Relaxed structures: InGa2Al3P6

In InGa2Al3P6, every P atom was replaced by N, As or Sb. Each began in the structure of InGa2Al3P6, and the atoms and the lattice relaxed within its symmetry.

InGa2Al3N6 (Cm), relaxed in PBEsol (VASP):
{"group": "Cm", "cell": {"a": 10.593, "b": 3.189, "c": 9.039, "beta": 115.13}, "sites": [["Al", "2a", 0.0001, 0, 0.9996], ["Al", "2a", 0.3312, 0, 0.6747], ["Al", "2a", 0.3336, 0, 0.1571], ["Ga", "2a", 0.1678, 0.5, 0.325], ["Ga", "2a", 0.1691, 0.5, 0.8444], ["In", "2a", 0.4988, 0.5, 0.5011], ["N", "2a", 0.1709, 0, 0.1975], ["N", "2a", 0.1776, 0, 0.7273], ["N", "2a", 0.3181, 0.5, 0.551], ["N", "2a", 0.3397, 0.5, 0.0455], ["N", "2a", 0.4962, 0, 0.349], ["N", "2a", 0.4967, 0, 0.8777]]}

InGa2Al3As6 (Cm), relaxed in PBEsol (VASP):
{"group": "Cm", "cell": {"a": 13.461, "b": 4.06, "c": 11.488, "beta": 115.22}, "sites": [["Al", "2a", 0.0008, 0, 0.9997], ["Al", "2a", 0.332, 0, 0.1612], ["Al", "2a", 0.3325, 0, 0.6704], ["As", "2a", 0.001, 0.5, 0.876], ["As", "2a", 0.1685, 0, 0.2063], ["As", "2a", 0.1729, 0, 0.721], ["As", "2a", 0.3232, 0.5, 0.5437], ["As", "2a", 0.335, 0.5, 0.0415], ["As", "2a", 0.4992, 0, 0.361], ["Ga", "2a", 0.1671, 0.5, 0.329], ["Ga", "2a", 0.1684, 0.5, 0.839], ["In", "2a", 0.4995, 0.5, 0.5011]]}

InGa2Al3As6 (Cm), held on the lattice of InGa2Al3P6, relaxed in PBEsol (VASP):
{"group": "Cm", "cell": {"a": 12.958, "b": 3.906, "c": 11.06, "beta": 115.22}, "sites": [["Al", "2a", 0.0007, 0, 0.9993], ["Al", "2a", 0.3317, 0, 0.161], ["Al", "2a", 0.3331, 0, 0.6702], ["As", "2a", 0.001, 0.5, 0.8757], ["As", "2a", 0.1683, 0, 0.2058], ["As", "2a", 0.174, 0, 0.7224], ["As", "2a", 0.3215, 0.5, 0.5431], ["As", "2a", 0.3355, 0.5, 0.0419], ["As", "2a", 0.4993, 0, 0.3607], ["Ga", "2a", 0.1669, 0.5, 0.3278], ["Ga", "2a", 0.1684, 0.5, 0.8395], ["In", "2a", 0.4996, 0.5, 0.5028]]}
